FeZnSSe (Cm)

FeZnSSe was built from MnZnSSe (R3m; itself made from MnSe by substitution) by replacing Mn by Fe.

Structure relaxed by PBE in the program GPAW.

Computing times, on virtual CPUs of a shared server
Method | k-points | One run
PBE (GPAW) | 10×6×6 | 5.6 min on 8 CPUs
One run is the wall time to compute the 8-atom cell from scratch, at fixed geometry with those k-points, plus any analysis of its bands, orbitals and charges, which differs between methods.

The density of states is a broadened average over interpolated bands, and can be 20% or more from the value at the Fermi level itself. The orbitals' densities at the program's own Fermi level add up to more than the PBE density of states. Two such values in three are over 10% too low, and some by half. The formation energy's elemental references include the S8 molecule. Bulk FeZnSSe was computed with one antiparallel order, which can lower its symmetry. At its relaxed geometry under PBE, the parallel order ends about 165 meV per magnetic atom higher, and no other order was tried.

data_FeZnSSe
_symmetry_space_group_name_H-M 'Cm'
_symmetry_Int_Tables_number 8
_cell_length_a 6.716
_cell_length_b 3.928
_cell_length_c 6.741
_cell_angle_alpha 90
_cell_angle_beta 108.62
_cell_angle_gamma 90
loop_
_atom_site_label
_atom_site_fract_x
_atom_site_fract_y
_atom_site_fract_z
S1 0.874 0 0.615
Fe1 0.5121 0 0.5176
Zn1 0.991 0 0.9852
Se1 0.3729 0 0.1322

The machine-learned potential MACE-MPA-0 relaxes the crystal into a higher symmetry, or very nearly so.

Method | Formation energy (eV/atom) | Volume per atom (Å³) | Density of states within 0.4 eV of E_F (states/eV per atom)
PBE | −0.424 | 21.07 | 0.68

It has no band gap in PBE, and the states at the Fermi level are mainly Fe d.